FeMnSe3 (P21/m)

FeMnSe3 was derived from CoMnS3 (P21/m) by replacing Co by Fe, then replacing S by Se.

GPAW relaxed the cell in PBEsol, with GPAW's PBE PAW data sets, plane waves to 800 eV, Gaussian smearing of 0.1 eV. That geometry also served for the hybrid HSE06 (VASP) and r2SCAN (VASP). A copy was also relaxed with the machine-learned potential PET-OMat-S.

Computing times, on virtual CPUs of a shared Intel Xeon server
Method | k-points | One run
PBEsol (GPAW) | 6×10×4 | 7.8 min on 8 CPUs
r2SCAN (VASP) | 6×10×4 | not given
mBEEF (VASP) | 6×10×4 | not given
HSE06 (VASP) | 3×6×2 | not given
PET-OMat-S | n/a | under 1 s on 1 CPU
PBEsol+DMFT (w2dynamics) | 10×6×4 | not given
One run is the wall time to compute the 10-atom cell from scratch, at fixed geometry with those k-points, plus any analysis of its bands, orbitals and charges, which differs between methods. DMFT's k-points and times are for primitive cells, which can have fewer atoms, and one run covers its bands and all the iterations of its loop.

The formation energy's elemental references include antiferromagnetic fcc Mn. The density of states is a broadened average over interpolated bands, and can be 20% or more from the value at the Fermi level itself. The spins were started parallel, and another order may lie lower.

The crystal is monoclinic (P21/m). Its primitive cell in POSCAR format:
FeMnSe3
1.0
6.0392 0 0.0835
0 3.4523 0
-1.9179 0 8.1018
Se Mn Fe
6 2 2
Direct
0.5354 0.75 0.3523
0.4646 0.25 0.6477
0.749 0.75 0.9976
0.251 0.25 0.0024
0.9692 0.75 0.6817
0.0308 0.25 0.3183
0.37 0.75 0.8351
0.63 0.25 0.1649
0.1985 0.75 0.4898
0.8015 0.25 0.5102

At 0 K, PET-OMat-S finds no imaginary vibration in a supercell of 40 atoms.

Property | Method and value
Formation energy (eV/atom) | PBEsol gives −0.355, PET-OMat-S gives −0.349
Spin moment per atom (μB) | PBEsol gives 0.77, HSE06 gives 1.07, r2SCAN gives 1.01
Volume per atom (Å³) | PBEsol gives 16.95, PET-OMat-S gives 18.66
Bulk modulus (GPa) | PET-OMat-S gives 46
Density of states at E_F (states/eV per atom) | PBEsol gives 0.81, r2SCAN gives 0.35

It has no band gap in PBEsol, and the states at the Fermi level are mainly Fe d and Mn d. Dynamical mean-field theory (PBEsol+DMFT in w2dynamics; U = 7.2 eV and J = 0.82 eV on Fe d; U = 6.8 eV and J = 0.76 eV on Mn d; a static U of 3 eV on Se p) describes the paramagnet at 600 K. Such results depend on U and J, and some true Mott insulators stay metals. The paramagnet is a metal whose carriers scatter off the localised d electrons of Mn, so no mass enhancement is given. It has unscreened d moments of up to 3.5 μB.